Crystal record: CdHg2ZnS4 (P1)

This crystal was modelled from CdHg2ZnS4 (I-42m) by rearranging the Zn and Hg atoms into a pattern of space group P1.

Structure relaxed by HSE06 in the program VASP. Relaxed separately: r2SCAN (VASP).

Computing times, on virtual CPUs of a shared AMD EPYC server
Method | k-points | One run
HSE06 (VASP) | 2×2×2 | 6.3 min on 16 CPUs
r2SCAN (VASP) | 4×4×3 | 3.6 min on 16 CPUs
MGGAC (VASP) | 4×4×3 | 4.3 min on 8 CPUs
MN15 (VASP) | 2×2×2 | 5.9 min on 16 CPUs
One run is the wall time to compute the 16-atom cell from scratch, at fixed geometry with those k-points, plus any analysis of its bands, orbitals and charges, which differs between methods. Semilocal runs correct the energies, forces and stresses of HSE06 (VASP) for a coarse k-mesh, and a single run's time leaves them out.

Spin-orbit coupling is left out of the properties listed below, though the crystal holds Hg. The formation energy's elemental references include the S8 molecule. The HSE06 k-mesh is coarse, which can put its gap about 0.05 eV off.

Property | Method and value
Band gap (eV) | HSE06 gives 1.35, r2SCAN gives 0.72
Formation energy (eV/atom) | HSE06 gives −0.516, r2SCAN gives −0.526
Volume per atom (Å³) | HSE06 gives 24.27, r2SCAN gives 24.14

In HSE06 the gap is direct in this ordered cell; the valence edge is mainly S p; the conduction edge is mainly S s and Hg s. MN15 typically makes a semiconductor's gap 1.1 eV too wide. The hybrid MN15 in the program VASP disagrees on the band gap, giving 2.70 eV. PBEsol in the program VASP disagrees on the band gap, giving 0.30 eV.

At 0 K, the machine-learned potential SevenNet-0 finds no imaginary vibration at the zone centre. In HSE06 another ordering, of space group C2, lies 7 meV/atom lower.

The crystal is triclinic (P1). Its primitive cell in POSCAR format:
CdHg2ZnS4
1.0
-2.8918 2.8924 5.7707
2.9032 -2.903 5.7817
5.8001 5.8005 0.0004
S Zn Hg Cd
8 2 4 2
Direct
0.1411 0.6157 0.0161
0.621 0.124 0.5003
0.1192 0.1485 0.2469
0.6137 0.6168 0.7641
0.6211 0.1485 0.0014
0.1153 0.6171 0.4852
0.6414 0.6121 0.2356
0.1218 0.1216 0.7499
0.5007 0.5012 0.0048
0.001 0.5012 0.2451
0.0011 0.9984 0.492
0.502 0.9979 0.7574
0.5011 0.9939 0.2451
0.0003 0.503 0.7567
0.0002 0.9973 0.0042
0.4989 0.5029 0.495